Relaxed structures: In2Al3P5

Biaxial strain was applied to In2Al3P5 in the (100) plane. Positive strain is tensile. Indices refer to the conventional cell of the ordered crystal (Imm2). On the cubic axes of the simpler crystal in which Al and In aren't told apart, (100) is of the type {110}. The atoms and the rest of the lattice relaxed, so that the only stress is the imposed one.

In2Al3P5 (Imm2), -2% biaxial strain in the (100) plane, relaxed in PBEsol:
{"group": "Imm2", "cell": {"a": 4.036, "b": 19.523, "c": 5.508}, "sites": [["Al", "2a", 0, 0, 0.9999], ["Al", "4d", 0, 0.406, 0.002], ["In", "4d", 0, 0.1963, 0.0038], ["P", "2b", 0, 0.5, 0.7335], ["P", "4d", 0, 0.0932, 0.7313], ["P", "4d", 0, 0.3062, 0.7711]]}

In2Al3P5 (Imm2), -1% biaxial strain in the (100) plane, relaxed in PBEsol:
{"group": "Imm2", "cell": {"a": 4.005, "b": 19.723, "c": 5.564}, "sites": [["Al", "2a", 0, 0, 0.9986], ["Al", "4d", 0, 0.4058, 0.0005], ["In", "4d", 0, 0.1964, 0.0019], ["P", "2b", 0, 0.5, 0.7356], ["P", "4d", 0, 0.0932, 0.7333], ["P", "4d", 0, 0.3062, 0.7722]]}

In2Al3P5 (Imm2), +1% biaxial strain in the (100) plane, relaxed in PBEsol:
{"group": "Imm2", "cell": {"a": 3.951, "b": 20.121, "c": 5.677}, "sites": [["Al", "2a", 0, 0, 0.0037], ["Al", "4d", 0, 0.4056, 0.002], ["In", "4d", 0, 0.1966, 0.0011], ["P", "2b", 0, 0.5, 0.2612], ["P", "4d", 0, 0.0933, 0.2635], ["P", "4d", 0, 0.3061, 0.2259]]}

In2Al3P5 (Imm2), +2% biaxial strain in the (100) plane, relaxed in PBEsol:
{"group": "Imm2", "cell": {"a": 3.927, "b": 20.32, "c": 5.733}, "sites": [["Al", "2b", 0, 0.5, 0.0047], ["Al", "4d", 0, 0.0945, 0.003], ["In", "4d", 0, 0.3033, 0.0023], ["P", "2a", 0, 0, 0.2599], ["P", "4d", 0, 0.1939, 0.2251], ["P", "4d", 0, 0.4067, 0.2623]]}

In2Al3P5 (Imm2), +2% biaxial strain in the (100) plane, other dimensions held, relaxed in PBEsol:
{"group": "Imm2", "cell": {"a": 3.977, "b": 20.32, "c": 5.733}, "sites": [["Al", "2a", 0, 0, 0.9956], ["Al", "4d", 0, 0.4055, 0.9977], ["In", "4d", 0, 0.1966, 0.9993], ["P", "2b", 0, 0.5, 0.7392], ["P", "4d", 0, 0.0934, 0.7367], ["P", "4d", 0, 0.3061, 0.7739]]}
